Relaxed structures: CuFePCl

In CuFePCl, every Fe atom was replaced by V, Ga or Ru. Each began in the structure of CuFePCl, and the atoms and the lattice relaxed within its symmetry.

CuGaPCl (Pmm2), unstable to distortion according to a learned potential, relaxed in PBE+D3(BJ) (VASP):
{"group": "Pmm2", "cell": {"a": 3.894, "b": 4.038, "c": 5.214}, "sites": [["Cl", "1d", 0.5, 0.5, 0.8137], ["Cu", "1b", 0, 0.5, 0.4339], ["Ga", "1c", 0.5, 0, 0.5002], ["P", "1a", 0, 0, 0.2522]]}
